Relaxed structures: LaScAl2

The amount of Zn in LaScAl2 was varied, by putting it in place of one Al atom in cells of 40, 16 and 8 atoms. In each cell the atoms and the lattice relaxed.

LaScAl2 (P4/mmm), relaxed in PBEsol (our DFT code):
{"group": "P4/mmm", "cell": {"a": 3.536, "c": 7.191}, "sites": [["Al", "2h", 0.5, 0.5, 0.2918], ["La", "1a", 0, 0, 0], ["Sc", "1b", 0, 0, 0.5]]}

LaScAl2 (P4/mmm), relaxed in AM05 (Quantum ESPRESSO):
{"group": "P4/mmm", "cell": {"a": 3.542, "c": 7.178}, "sites": [["Al", "2h", 0.5, 0.5, 0.2919], ["La", "1a", 0, 0, 0], ["Sc", "1b", 0, 0, 0.5]]}

LaScAl2 (P4/mmm), relaxed in SCAN (VASP):
{"group": "P4/mmm", "cell": {"a": 3.577, "c": 7.212}, "sites": [["Al", "2h", 0.5, 0.5, 0.2943], ["La", "1a", 0, 0, 0], ["Sc", "1b", 0, 0, 0.5]]}

LaScAl2 (P4/mmm), relaxed in HSE06 (our DFT code):
{"group": "P4/mmm", "cell": {"a": 3.583, "c": 7.235}, "sites": [["Al", "2h", 0.5, 0.5, 0.293], ["La", "1a", 0, 0, 0], ["Sc", "1b", 0, 0, 0.5]]}

Zn substituting for Al in LaScAl2 (P4/mmm), 5% Zn, relaxed in r2SCAN (our DFT code):
{"group": "I4", "cell": {"a": 11.326, "c": 14.478}, "sites": [["Al", "2a", 0, 0, 0.3478], ["Al", "2a", 0, 0, 0.5504], ["Al", "2a", 0, 0, 0.8431], ["Al", "8c", 0.0997, 0.7024, 0.8476], ["Al", "8c", 0.0998, 0.7009, 0.0526], ["Al", "8c", 0.1045, 0.6989, 0.5513], ["Al", "8c", 0.1059, 0.6991, 0.3487], ["La", "4b", 0, 0.5, 0.2002], ["La", "8c", 0.0978, 0.1998, 0.2011], ["La", "8c", 0.0993, 0.2005, 0.6986], ["Sc", "4b", 0, 0.5, 0.4492], ["Sc", "8c", 0.097, 0.1943, 0.9524], ["Sc", "8c", 0.0971, 0.2023, 0.4496], ["Zn", "2a", 0, 0, 0.0523]]}

Zn substituting for Al in LaScAl2 (P4/mmm), 5% Zn, relaxed in PBEsol (our DFT code):
{"group": "I4", "cell": {"a": 11.162, "c": 14.381}, "sites": [["Al", "2a", 0, 0, 0.3456], ["Al", "2a", 0, 0, 0.5531], ["Al", "2a", 0, 0, 0.8428], ["Al", "8c", 0.1002, 0.7018, 0.8459], ["Al", "8c", 0.1003, 0.7001, 0.0543], ["Al", "8c", 0.1029, 0.6993, 0.5533], ["Al", "8c", 0.1044, 0.6994, 0.3467], ["La", "4b", 0, 0.5, 0.2002], ["La", "8c", 0.098, 0.1993, 0.2004], ["La", "8c", 0.0996, 0.2002, 0.6992], ["Sc", "4b", 0, 0.5, 0.4492], ["Sc", "8c", 0.0974, 0.1954, 0.9524], ["Sc", "8c", 0.0979, 0.2012, 0.4495], ["Zn", "2a", 0, 0, 0.0526]]}

Zn substituting for Al in LaScAl2 (P4/mmm), 5% Zn, relaxed in HSE06 (our DFT code):
{"group": "I4", "cell": {"a": 11.319, "c": 14.452}, "sites": [["Al", "2a", 0, 0, 0.3465], ["Al", "2a", 0, 0, 0.5516], ["Al", "2a", 0, 0, 0.8425], ["Al", "8c", 0.0991, 0.7016, 0.0536], ["Al", "8c", 0.0993, 0.7019, 0.8465], ["Al", "8c", 0.1039, 0.6989, 0.5524], ["Al", "8c", 0.1045, 0.6992, 0.3476], ["La", "4b", 0, 0.5, 0.2001], ["La", "8c", 0.0987, 0.2, 0.2012], ["La", "8c", 0.0994, 0.2006, 0.6987], ["Sc", "4b", 0, 0.5, 0.4497], ["Sc", "8c", 0.0978, 0.195, 0.9516], ["Sc", "8c", 0.0978, 0.2021, 0.4498], ["Zn", "2a", 0, 0, 0.0535]]}

Zn substituting for Al in LaScAl2 (P4/mmm), 12.5% Zn, relaxed in r2SCAN (our DFT code):
{"group": "I4mm", "cell": {"a": 7.152, "c": 14.48}, "sites": [["Al", "2a", 0, 0, 0.1008], ["Al", "2a", 0, 0, 0.6056], ["Al", "2a", 0, 0, 0.8991], ["Al", "4b", 0, 0.5, 0.1023], ["Al", "4b", 0, 0.5, 0.3975], ["La", "8c", 0.2482, 0.2482, 0.2501], ["Sc", "8c", 0.2465, 0.2465, 0.4985], ["Zn", "2a", 0, 0, 0.4009]]}

Zn substituting for Al in LaScAl2 (P4/mmm), 12.5% Zn, relaxed in PBEsol (our DFT code):
{"group": "I4mm", "cell": {"a": 7.049, "c": 14.386}, "sites": [["Al", "2a", 0, 0, 0.1019], ["Al", "2a", 0, 0, 0.6073], ["Al", "2a", 0, 0, 0.8973], ["Al", "4b", 0, 0.5, 0.1039], ["Al", "4b", 0, 0.5, 0.3958], ["La", "8c", 0.2477, 0.2477, 0.2502], ["Sc", "8c", 0.2464, 0.2464, 0.4984], ["Zn", "2a", 0, 0, 0.3995]]}

Zn substituting for Al in LaScAl2 (P4/mmm), 12.5% Zn, relaxed in HSE06 (our DFT code):
{"group": "I4mm", "cell": {"a": 7.15, "c": 14.472}, "sites": [["Al", "2a", 0, 0, 0.1025], ["Al", "2a", 0, 0, 0.6061], ["Al", "2a", 0, 0, 0.8982], ["Al", "4b", 0, 0.5, 0.1034], ["Al", "4b", 0, 0.5, 0.3966], ["La", "8c", 0.2489, 0.2489, 0.2499], ["Sc", "8c", 0.2472, 0.2472, 0.4987], ["Zn", "2a", 0, 0, 0.3989]]}

Zn substituting for Al in LaScAl2 (P4/mmm), 25% Zn, relaxed in r2SCAN (our DFT code):
8
Lattice="-3.559 3.559 0 -3.559 -3.559 0 3.559 0 7.2717" pbc="T T T"
Al -1.779 1.779 2.14
Zn -1.779 -1.779 2.213
Sc -3.559 0 3.596
Sc 0 0 3.596
Al -1.779 -1.779 5.131
Al -1.779 1.779 5.143
La -3.559 0 7.27
La 0 0 7.27

Zn substituting for Al in LaScAl2 (P4/mmm), 25% Zn, relaxed in PBEsol (our DFT code):
8
Lattice="-3.5066 3.5066 0 -3.5066 -3.5066 0 3.5066 0 7.2277" pbc="T T T"
La -3.507 0 0.003
La 0 0 0.003
Al -1.753 1.753 2.102
Zn -1.753 -1.753 2.178
Sc -3.507 0 3.573
Sc 0 0 3.573
Al -1.753 -1.753 5.118
Al -1.753 1.753 5.132

Zn substituting for Al in LaScAl2 (P4/mmm), 25% Zn, relaxed in AM05 (Quantum ESPRESSO):
8
Lattice="-3.5129 3.5129 0 -3.5129 -3.5129 0 3.5129 0 7.2139" pbc="T T T"
La -3.513 0 0.002
La 0 0 0.002
Al -1.756 1.756 2.1
Zn -1.756 -1.756 2.173
Sc -3.513 0 3.568
Sc 0 0 3.568
Al -1.756 -1.756 5.108
Al -1.756 1.756 5.121

Zn substituting for Al in LaScAl2 (P4/mmm), 25% Zn, relaxed in SCAN (VASP):
8
Lattice="-3.5518 3.5518 0 -3.5518 -3.5518 0 3.5518 0 7.237" pbc="T T T"
Al -1.776 1.776 2.123
Zn -1.776 -1.776 2.213
Sc -3.552 0 3.574
Sc 0 0 3.574
Al -1.776 -1.776 5.112
Al -1.776 1.776 5.124
La -3.552 0 7.233
La 0 0 7.233

Zn substituting for Al in LaScAl2 (P4/mmm), 25% Zn, relaxed in HSE06 (our DFT code):
8
Lattice="-3.5639 3.5639 0 -3.5639 -3.5639 0 3.5639 0 7.2719" pbc="T T T"
Al -1.782 1.782 2.129
Zn -1.782 -1.782 2.186
Sc -3.564 0 3.603
Sc 0 0 3.603
Al -1.782 -1.782 5.146
Al -1.782 1.782 5.161
La -3.564 0 7.266
La 0 0 7.266
